Relaxed structures from a DFT study of C on Al's site in AlN (P63mc); C relaxed off the site

They can include metastable forms, forms that only their symmetry keeps from distorting, and reference structures, such as a clean host or a free molecule. Many lattices were held, and may come from another functional.

A supercell with the defect (35 Al, 1 C and 36 N atoms, charge -1), relaxed in r2SCAN:
72
Lattice="9.3154 0 0 4.6577 8.0673 0 0 0 9.952" pbc="T T T"
Al 7.774 4.399 0.019
Al 4.682 4.497 0.001
Al 6.144 7.223 0.019
Al 9.299 7.162 0.005
Al 2.981 1.893 0.069
Al 10.892 4.325 0.069
C 10.117 2.257 0.301
N 9.453 1.872 1.682
N 6.214 1.811 1.89
N 4.68 4.494 1.912
N 7.785 4.479 1.914
N 6.219 7.191 1.914
N 9.323 7.175 1.914
N 12.438 7.164 1.89
N 3.151 1.809 1.962
N 10.905 4.514 1.962
Al 7.822 0.931 2.293
Al 1.6 0.92 2.489
Al 4.689 0.9 2.498
Al 3.132 3.602 2.526
Al 6.228 3.588 2.492
Al 9.359 3.615 2.489
Al 4.669 6.289 2.492
Al 7.774 6.282 2.493
Al 10.886 6.301 2.498
N 7.8 0.919 4.277
N 1.555 0.91 4.381
N 4.671 0.898 4.4
N 3.126 3.599 4.419
N 6.231 3.598 4.391
N 9.328 3.582 4.381
N 4.678 6.288 4.391
N 7.771 6.281 4.407
N 10.875 6.288 4.4
Al 3.113 1.796 4.992
Al 6.237 1.789 4.954
Al 9.307 1.789 4.978
Al 4.679 4.495 4.986
Al 7.78 4.481 4.999
Al 10.874 4.488 4.992
Al 6.218 7.187 4.999
Al 9.326 7.177 5.005
Al 12.43 7.197 4.954
N 6.184 1.789 6.849
N 12.404 7.15 6.849
N 3.067 1.788 6.887
N 9.264 1.762 6.857
N 4.674 4.491 6.87
N 7.781 4.468 6.912
N 10.845 4.451 6.887
N 6.208 7.193 6.912
N 9.305 7.165 6.904
Al 1.488 0.933 7.515
Al 4.631 0.901 7.502
Al 7.718 0.871 7.54
Al 9.314 3.511 7.515
Al 3.118 3.593 7.462
Al 6.211 3.569 7.474
Al 10.858 6.249 7.503
Al 4.644 6.284 7.474
Al 7.756 6.271 7.503
N 7.518 0.756 9.33
N 3.178 3.629 9.328
N 4.526 0.908 9.396
N 1.391 1.015 9.433
N 9.336 3.387 9.433
N 6.207 3.573 9.366
N 10.811 6.157 9.396
N 4.645 6.28 9.366
N 7.726 6.254 9.399
Al 6.153 1.757 9.931
Al 12.36 7.14 9.931

A supercell with the defect (95 Al, 1 C and 96 N atoms, charge -1), relaxed in r2SCAN:
192
Lattice="12.4205 0 0 6.2102 10.7565 0 0 0 14.928" pbc="T T T"
Al 6.157 1.796 0.013
Al 10.885 4.376 0.022
Al 4.688 4.5 0.008
Al 7.771 4.479 0.009
Al 12.424 7.132 0.016
Al 15.502 7.123 0.013
Al 6.212 7.181 0.009
Al 9.316 7.171 0.006
Al 7.68 9.929 0.022
Al 10.836 9.883 0.016
Al 2.99 1.9 0.076
Al 14.008 4.328 0.076
C 13.231 2.261 0.301
N 12.563 1.875 1.68
N 6.221 1.801 1.917
N 9.314 1.808 1.884
N 4.678 4.494 1.915
N 7.774 4.49 1.911
N 10.889 4.471 1.915
N 6.223 7.177 1.911
N 9.324 7.176 1.907
N 12.426 7.172 1.917
N 15.538 7.176 1.917
N 7.763 9.884 1.915
N 10.872 9.865 1.917
N 13.974 9.861 1.903
N 17.091 9.851 1.884
N 3.157 1.808 1.965
N 14.012 4.519 1.966
Al 10.929 0.932 2.282
Al 1.599 0.922 2.486
Al 4.685 0.898 2.509
Al 7.78 0.9 2.478
Al 3.132 3.601 2.528
Al 6.225 3.591 2.499
Al 9.325 3.584 2.485
Al 12.465 3.613 2.487
Al 4.67 6.285 2.499
Al 7.772 6.28 2.495
Al 10.876 6.273 2.488
Al 13.988 6.297 2.509
Al 6.214 8.973 2.485
Al 9.318 8.972 2.488
Al 12.424 8.966 2.491
Al 15.537 8.977 2.478
N 10.917 0.925 4.276
N 1.561 0.91 4.382
N 4.676 0.897 4.411
N 7.78 0.9 4.383
N 3.126 3.598 4.421
N 6.223 3.592 4.401
N 9.326 3.595 4.385
N 12.436 3.587 4.383
N 4.669 6.283 4.401
N 7.773 6.281 4.397
N 10.876 6.279 4.393
N 13.982 6.291 4.411
N 6.224 8.969 4.385
N 9.323 8.969 4.393
N 12.427 8.968 4.395
N 15.537 8.977 4.383
Al 9.35 1.791 4.93
Al 17.094 9.891 4.93
Al 3.12 1.799 4.981
Al 6.229 1.796 4.983
Al 12.429 1.798 4.97
Al 4.675 4.492 4.995
Al 7.776 4.486 4.982
Al 10.878 4.485 4.973
Al 13.986 4.492 4.981
Al 6.22 7.181 4.982
Al 9.324 7.176 4.984
Al 12.426 7.178 4.988
Al 15.537 7.186 4.983
Al 7.77 9.868 4.973
Al 10.876 9.862 4.988
Al 13.982 9.865 4.973
N 9.327 1.791 6.846
N 17.082 9.871 6.846
N 3.107 1.794 6.881
N 6.216 1.794 6.882
N 12.421 1.793 6.867
N 4.665 4.486 6.892
N 7.771 4.485 6.882
N 10.875 4.484 6.873
N 13.975 4.483 6.881
N 6.217 7.177 6.882
N 9.321 7.174 6.887
N 12.42 7.172 6.889
N 15.53 7.175 6.882
N 7.768 9.865 6.873
N 10.869 9.859 6.889
N 13.973 9.86 6.875
Al 1.554 0.899 7.469
Al 4.66 0.898 7.474
Al 7.772 0.898 7.46
Al 10.869 0.897 7.46
Al 3.108 3.587 7.474
Al 6.219 3.586 7.473
Al 9.325 3.581 7.462
Al 12.423 3.586 7.469
Al 4.663 6.282 7.473
Al 7.768 6.278 7.475
Al 10.871 6.273 7.481
Al 13.976 6.276 7.474
Al 6.211 8.975 7.462
Al 9.315 8.968 7.481
Al 12.423 8.965 7.479
Al 15.532 8.971 7.46
N 10.855 0.889 9.349
N 1.543 0.897 9.363
N 4.648 0.897 9.373
N 7.756 0.894 9.359
N 3.103 3.584 9.373
N 6.214 3.584 9.368
N 9.32 3.583 9.363
N 12.416 3.578 9.363
N 4.658 6.28 9.368
N 7.765 6.276 9.374
N 10.866 6.267 9.384
N 13.969 6.266 9.373
N 6.21 8.969 9.363
N 9.308 8.967 9.384
N 12.413 8.96 9.379
N 15.519 8.959 9.359
Al 3.09 1.79 9.973
Al 6.203 1.79 9.966
Al 9.308 1.787 9.962
Al 12.401 1.781 9.958
Al 4.66 4.483 9.954
Al 7.766 4.479 9.961
Al 10.873 4.469 9.979
Al 13.963 4.47 9.973
Al 6.209 7.176 9.961
Al 9.316 7.171 9.976
Al 12.42 7.164 9.977
Al 15.519 7.166 9.966
Al 7.754 9.871 9.979
Al 10.862 9.863 9.977
Al 13.969 9.858 9.964
Al 17.069 9.857 9.962
N 9.284 1.789 11.841
N 12.371 1.764 11.835
N 4.664 4.486 11.841
N 17.059 9.834 11.841
N 3.065 1.789 11.87
N 6.181 1.789 11.862
N 13.949 4.449 11.87
N 7.764 4.481 11.857
N 10.88 4.456 11.888
N 15.508 7.148 11.862
N 6.21 7.172 11.857
N 9.317 7.172 11.878
N 12.416 7.156 11.875
N 7.747 9.883 11.888
N 10.853 9.863 11.875
N 13.956 9.85 11.86
Al 3.115 3.591 12.444
Al 6.208 3.584 12.45
Al 4.655 6.274 12.45
Al 1.48 0.933 12.493
Al 4.619 0.907 12.481
Al 7.742 0.891 12.46
Al 10.829 0.874 12.515
Al 12.415 3.505 12.493
Al 9.309 3.566 12.456
Al 13.962 6.236 12.481
Al 7.759 6.272 12.455
Al 10.869 6.252 12.47
Al 15.51 8.949 12.46
Al 6.19 8.969 12.456
Al 9.296 8.976 12.47
Al 12.405 8.955 12.463
N 10.663 0.778 14.31
N 7.676 0.887 14.349
N 3.185 3.631 14.309
N 6.222 3.591 14.348
N 9.3 3.57 14.346
N 4.668 6.282 14.348
N 15.474 8.894 14.349
N 6.189 8.958 14.346
N 4.575 0.926 14.377
N 1.399 1.023 14.413
N 12.452 3.389 14.413
N 10.872 6.215 14.368
N 13.957 6.189 14.377
N 7.763 6.275 14.351
N 12.383 8.942 14.36
N 9.266 8.998 14.368
Al 9.284 1.756 14.902
Al 13.953 9.849 14.925
Al 17.03 9.851 14.902

A supercell with the defect (35 Al, 1 C and 36 N atoms, charge -1), relaxed in HSE06 with r2SCAN's correction to the forces for the k-mesh:
72
Lattice="9.3133 0 0 4.6567 8.0656 0 0 0 9.9491" pbc="T T T"
Al 7.775 4.395 0.02
Al 4.683 4.497 0
Al 6.141 7.226 0.02
Al 9.296 7.16 0.005
Al 2.979 1.894 0.069
Al 10.89 4.321 0.07
C 10.105 2.25 0.298
N 9.456 1.875 1.666
N 6.213 1.811 1.888
N 4.68 4.494 1.912
N 7.785 4.477 1.913
N 6.218 7.191 1.913
N 9.321 7.174 1.914
N 12.436 7.163 1.888
N 3.152 1.809 1.961
N 10.904 4.514 1.962
Al 7.823 0.932 2.283
Al 1.6 0.923 2.485
Al 4.689 0.9 2.497
Al 3.132 3.601 2.525
Al 6.227 3.588 2.492
Al 9.36 3.613 2.486
Al 4.668 6.288 2.492
Al 7.773 6.28 2.492
Al 10.884 6.3 2.497
N 7.801 0.92 4.271
N 1.554 0.911 4.379
N 4.67 0.898 4.399
N 3.126 3.599 4.419
N 6.231 3.598 4.391
N 9.327 3.581 4.379
N 4.678 6.288 4.391
N 7.77 6.279 4.407
N 10.873 6.286 4.399
Al 3.112 1.796 4.99
Al 6.237 1.789 4.951
Al 9.305 1.788 4.977
Al 4.679 4.494 4.985
Al 7.78 4.48 4.999
Al 10.872 4.486 4.991
Al 6.217 7.187 4.999
Al 9.324 7.176 5.004
Al 12.428 7.196 4.951
N 6.182 1.788 6.846
N 12.401 7.148 6.847
N 3.065 1.787 6.886
N 9.26 1.761 6.855
N 10.842 4.449 6.886
N 4.673 4.49 6.868
N 7.781 4.467 6.913
N 6.207 7.193 6.913
N 9.303 7.163 6.903
Al 1.486 0.935 7.518
Al 4.629 0.901 7.5
Al 7.714 0.869 7.537
Al 9.314 3.508 7.518
Al 3.118 3.593 7.46
Al 6.211 3.568 7.471
Al 10.856 6.247 7.501
Al 4.643 6.283 7.471
Al 7.755 6.27 7.502
N 7.51 0.752 9.326
N 3.178 3.629 9.326
N 4.522 0.907 9.393
N 1.381 1.028 9.438
N 9.339 3.371 9.438
N 6.207 3.572 9.364
N 10.807 6.153 9.393
N 4.644 6.28 9.364
N 7.723 6.252 9.398
Al 6.148 1.756 9.927
Al 12.355 7.136 9.927

A supercell with the defect (35 Al, 1 C and 36 N atoms, charge -1), relaxed in PBEsol with r2SCAN's correction to the forces for the k-mesh:
72
Lattice="9.3391 0 0 4.6695 8.0879 0 0 0 9.9644" pbc="T T T"
Al 7.798 4.406 0.016
Al 4.696 4.51 0.001
Al 6.158 7.248 0.016
Al 9.323 7.18 0.004
Al 2.986 1.899 0.069
Al 10.92 4.333 0.069
C 10.128 2.254 0.297
N 9.484 1.88 1.66
N 6.227 1.817 1.892
N 4.692 4.506 1.916
N 7.806 4.489 1.916
N 6.234 7.211 1.916
N 9.346 7.193 1.917
N 12.47 7.179 1.892
N 3.16 1.813 1.965
N 10.932 4.525 1.965
Al 7.846 0.936 2.275
Al 1.602 0.925 2.489
Al 4.701 0.901 2.502
Al 3.14 3.611 2.528
Al 6.244 3.598 2.495
Al 9.384 3.622 2.49
Al 4.681 6.306 2.495
Al 7.793 6.297 2.494
Al 10.913 6.317 2.501
N 7.823 0.924 4.271
N 1.559 0.914 4.386
N 4.684 0.9 4.408
N 3.136 3.609 4.427
N 6.249 3.608 4.399
N 9.353 3.59 4.386
N 4.691 6.306 4.399
N 7.792 6.297 4.414
N 10.903 6.304 4.408
Al 3.121 1.801 4.997
Al 6.257 1.793 4.957
Al 9.33 1.793 4.984
Al 4.693 4.507 4.991
Al 7.802 4.493 5.006
Al 10.902 4.499 4.997
Al 6.235 7.208 5.006
Al 9.35 7.196 5.012
Al 12.463 7.219 4.957
N 3.074 1.791 6.898
N 6.202 1.791 6.859
N 9.284 1.765 6.866
N 4.687 4.503 6.879
N 7.804 4.479 6.925
N 10.871 4.461 6.898
N 6.225 7.213 6.925
N 9.329 7.183 6.915
N 12.435 7.17 6.859
Al 1.49 0.938 7.53
Al 4.643 0.904 7.51
Al 9.339 3.517 7.53
Al 3.127 3.603 7.469
Al 6.229 3.578 7.482
Al 4.656 6.301 7.482
Al 7.777 6.287 7.514
Al 10.886 6.266 7.511
Al 7.738 0.873 7.554
N 3.187 3.639 9.34
N 7.543 0.762 9.355
N 4.532 0.911 9.408
N 6.223 3.582 9.379
N 10.836 6.168 9.409
N 4.656 6.297 9.379
N 7.744 6.269 9.415
N 1.376 1.034 9.454
N 9.364 3.371 9.454
Al 6.162 1.763 9.943
Al 12.389 7.152 9.943
